Relaxed structures: PdCu

In PdCu, every Cu atom was replaced by Mn, In or Au. Each began in the structure of PdCu, and the atoms and the lattice relaxed within its symmetry.

PdAu (Pm-3m), unstable to distortion according to a learned potential, relaxed in PBEsol (our DFT code):
{"group": "Pm-3m", "cell": {"a": 3.162}, "sites": [["Au", "1a", 0, 0, 0], ["Pd", "1b", 0.5, 0.5, 0.5]]}

PdAu (Pm-3m), unstable to distortion according to a learned potential, relaxed in AM05 (VASP):
{"group": "Pm-3m", "cell": {"a": 3.156}, "sites": [["Au", "1a", 0, 0, 0], ["Pd", "1b", 0.5, 0.5, 0.5]]}

PdAu (Pm-3m), held on the lattice of PdCu, relaxed in PBEsol (our DFT code):
{"group": "Pm-3m", "cell": {"a": 2.962}, "sites": [["Au", "1a", 0, 0, 0], ["Pd", "1b", 0.5, 0.5, 0.5]]}

PdAu (Pm-3m), held on the lattice of PdCu, relaxed in r2SCAN (our DFT code):
{"group": "Pm-3m", "cell": {"a": 2.98}, "sites": [["Au", "1a", 0, 0, 0], ["Pd", "1b", 0.5, 0.5, 0.5]]}
